Relaxed structures: ZnAlAsS

Biaxial strain was applied to ZnAlAsS in the (0001) plane. Positive strain is tensile. Indices refer to the conventional cell of the ordered crystal (R3m). The atoms and the rest of the lattice relaxed, so that the only stress is the imposed one.

ZnAlAsS (R3m), relaxed in PBEsol+D3(BJ) (GPAW):
{"group": "R3m", "cell": {"a": 3.885, "c": 18.844}, "sites": [["Al", "3a", 0, 0, 0.5034], ["As", "3a", 0, 0, 0.1262], ["S", "3a", 0, 0, 0.6252], ["Zn", "3a", 0, 0, 0.9994]]}

ZnAlAsS (R3m), relaxed in MS-B86bl (VASP):
{"group": "R3m", "cell": {"a": 3.961, "c": 19.212}, "sites": [["Al", "3a", 0, 0, 0.5032], ["As", "3a", 0, 0, 0.1269], ["S", "3a", 0, 0, 0.6237], ["Zn", "3a", 0, 0, 0.0004]]}

ZnAlAsS (R3m), relaxed in WC (SIESTA):
{"group": "R3m", "cell": {"a": 3.947, "c": 19.112}, "sites": [["Al", "3a", 0, 0, 0.4971], ["As", "3a", 0, 0, 0.873], ["S", "3a", 0, 0, 0.3754], ["Zn", "3a", 0, 0, 0.0003]]}

ZnAlAsS (R3m), -1.2% biaxial strain in the (0001) plane, relaxed in r2SCAN (VASP):
{"group": "R3m", "cell": {"a": 3.883, "c": 19.184}, "sites": [["Al", "3a", 0, 0, 0.4965], ["As", "3a", 0, 0, 0.8736], ["S", "3a", 0, 0, 0.3764], ["Zn", "3a", 0, 0, 0.9993]]}

ZnAlAsS (R3m), -1.2% biaxial strain in the (0001) plane, relaxed in PBEsol (Quantum ESPRESSO):
{"group": "R3m", "cell": {"a": 3.872, "c": 19.138}, "sites": [["Al", "3a", 0, 0, 0.4961], ["As", "3a", 0, 0, 0.8741], ["S", "3a", 0, 0, 0.3756], ["Zn", "3a", 0, 0, 0]]}

ZnAlAsS (R3m), -1.2% biaxial strain in the (0001) plane, relaxed in PBEsol+D3(BJ) (GPAW):
{"group": "R3m", "cell": {"a": 3.838, "c": 18.984}, "sites": [["Al", "3a", 0, 0, 0.504], ["As", "3a", 0, 0, 0.1256], ["S", "3a", 0, 0, 0.6248], ["Zn", "3a", 0, 0, 0.9999]]}

ZnAlAsS (R3m), -1.2% biaxial strain in the (0001) plane, relaxed in MS-B86bl (VASP):
{"group": "R3m", "cell": {"a": 3.915, "c": 19.327}, "sites": [["Al", "3a", 0, 0, 0.5036], ["As", "3a", 0, 0, 0.1263], ["S", "3a", 0, 0, 0.6234], ["Zn", "3a", 0, 0, 0.0008]]}

ZnAlAsS (R3m), -1.2% biaxial strain in the (0001) plane, relaxed in WC (SIESTA):
{"group": "R3m", "cell": {"a": 3.9, "c": 19.252}, "sites": [["Al", "3a", 0, 0, 0.5035], ["As", "3a", 0, 0, 0.1263], ["S", "3a", 0, 0, 0.6242], ["Zn", "3a", 0, 0, 0.0002]]}

ZnAlAsS (R3m), -2.4% biaxial strain in the (0001) plane, relaxed in r2SCAN (VASP):
{"group": "R3m", "cell": {"a": 3.836, "c": 19.31}, "sites": [["Al", "3a", 0, 0, 0.496], ["As", "3a", 0, 0, 0.8741], ["S", "3a", 0, 0, 0.3768], ["Zn", "3a", 0, 0, 0.9989]]}

ZnAlAsS (R3m), -2.4% biaxial strain in the (0001) plane, relaxed in PBEsol (Quantum ESPRESSO):
{"group": "R3m", "cell": {"a": 3.825, "c": 19.275}, "sites": [["Al", "3a", 0, 0, 0.4956], ["As", "3a", 0, 0, 0.8747], ["S", "3a", 0, 0, 0.376], ["Zn", "3a", 0, 0, 0.9995]]}

ZnAlAsS (R3m), -2.4% biaxial strain in the (0001) plane, relaxed in PBEsol+D3(BJ) (GPAW):
{"group": "R3m", "cell": {"a": 3.792, "c": 19.129}, "sites": [["Al", "3a", 0, 0, 0.5045], ["As", "3a", 0, 0, 0.1249], ["S", "3a", 0, 0, 0.6243], ["Zn", "3a", 0, 0, 0.0005]]}

ZnAlAsS (R3m), -2.4% biaxial strain in the (0001) plane, relaxed in MS-B86bl (VASP):
{"group": "R3m", "cell": {"a": 3.867, "c": 19.448}, "sites": [["Al", "3a", 0, 0, 0.4959], ["As", "3a", 0, 0, 0.8742], ["S", "3a", 0, 0, 0.3769], ["Zn", "3a", 0, 0, 0.9988]]}

ZnAlAsS (R3m), -2.4% biaxial strain in the (0001) plane, relaxed in WC (SIESTA):
{"group": "R3m", "cell": {"a": 3.853, "c": 19.399}, "sites": [["Al", "3a", 0, 0, 0.504], ["As", "3a", 0, 0, 0.1257], ["S", "3a", 0, 0, 0.6238], ["Zn", "3a", 0, 0, 0.0007]]}

ZnAlAsS (R3m), -3.6% biaxial strain in the (0001) plane, relaxed in r2SCAN (VASP):
{"group": "R3m", "cell": {"a": 3.789, "c": 19.445}, "sites": [["Al", "3a", 0, 0, 0.4955], ["As", "3a", 0, 0, 0.8748], ["S", "3a", 0, 0, 0.3772], ["Zn", "3a", 0, 0, 0.9984]]}

ZnAlAsS (R3m), -3.6% biaxial strain in the (0001) plane, relaxed in PBEsol (Quantum ESPRESSO):
{"group": "R3m", "cell": {"a": 3.778, "c": 19.418}, "sites": [["Al", "3a", 0, 0, 0.505], ["As", "3a", 0, 0, 0.1247], ["S", "3a", 0, 0, 0.6235], ["Zn", "3a", 0, 0, 0.0011]]}

ZnAlAsS (R3m), -3.6% biaxial strain in the (0001) plane, relaxed in PBEsol+D3(BJ) (GPAW):
{"group": "R3m", "cell": {"a": 3.745, "c": 19.279}, "sites": [["Al", "3a", 0, 0, 0.4949], ["As", "3a", 0, 0, 0.8758], ["S", "3a", 0, 0, 0.3762], ["Zn", "3a", 0, 0, 0.9989]]}

ZnAlAsS (R3m), -3.6% biaxial strain in the (0001) plane, relaxed in MS-B86bl (VASP):
{"group": "R3m", "cell": {"a": 3.82, "c": 19.563}, "sites": [["Al", "3a", 0, 0, 0.4953], ["As", "3a", 0, 0, 0.8748], ["S", "3a", 0, 0, 0.3772], ["Zn", "3a", 0, 0, 0.9985]]}

ZnAlAsS (R3m), -3.6% biaxial strain in the (0001) plane, relaxed in WC (SIESTA):
{"group": "R3m", "cell": {"a": 3.805, "c": 19.55}, "sites": [["Al", "3a", 0, 0, 0.4954], ["As", "3a", 0, 0, 0.875], ["S", "3a", 0, 0, 0.3767], ["Zn", "3a", 0, 0, 0.9986]]}

ZnAlAsS (R3m), -3.6% biaxial strain in the (0001) plane, other dimensions held, relaxed in r2SCAN (VASP):
{"group": "R3m", "cell": {"a": 3.789, "c": 19.067}, "sites": [["Al", "3a", 0, 0, 0.4958], ["As", "3a", 0, 0, 0.8744], ["S", "3a", 0, 0, 0.3765], ["Zn", "3a", 0, 0, 0.9991]]}

ZnAlAsS (R3m), -3.6% biaxial strain in the (0001) plane, other dimensions held, relaxed in PBEsol (Quantum ESPRESSO):
{"group": "R3m", "cell": {"a": 3.778, "c": 19.005}, "sites": [["Al", "3a", 0, 0, 0.5046], ["As", "3a", 0, 0, 0.125], ["S", "3a", 0, 0, 0.6243], ["Zn", "3a", 0, 0, 0.0003]]}

ZnAlAsS (R3m), -3.6% biaxial strain in the (0001) plane, other dimensions held, relaxed in PBEsol+D3(BJ) (GPAW):
{"group": "R3m", "cell": {"a": 3.745, "c": 18.844}, "sites": [["Al", "3a", 0, 0, 0.4953], ["As", "3a", 0, 0, 0.8753], ["S", "3a", 0, 0, 0.3753], ["Zn", "3a", 0, 0, 0.9999]]}

ZnAlAsS (R3m), -3.6% biaxial strain in the (0001) plane, other dimensions held, relaxed in MS-B86bl (VASP):
{"group": "R3m", "cell": {"a": 3.82, "c": 19.197}, "sites": [["Al", "3a", 0, 0, 0.4957], ["As", "3a", 0, 0, 0.8745], ["S", "3a", 0, 0, 0.3765], ["Zn", "3a", 0, 0, 0.9991]]}

ZnAlAsS (R3m), -3.6% biaxial strain in the (0001) plane, other dimensions held, relaxed in WC (SIESTA):
{"group": "R3m", "cell": {"a": 3.805, "c": 19.113}, "sites": [["Al", "3a", 0, 0, 0.4959], ["As", "3a", 0, 0, 0.8746], ["S", "3a", 0, 0, 0.3759], ["Zn", "3a", 0, 0, 0.9994]]}
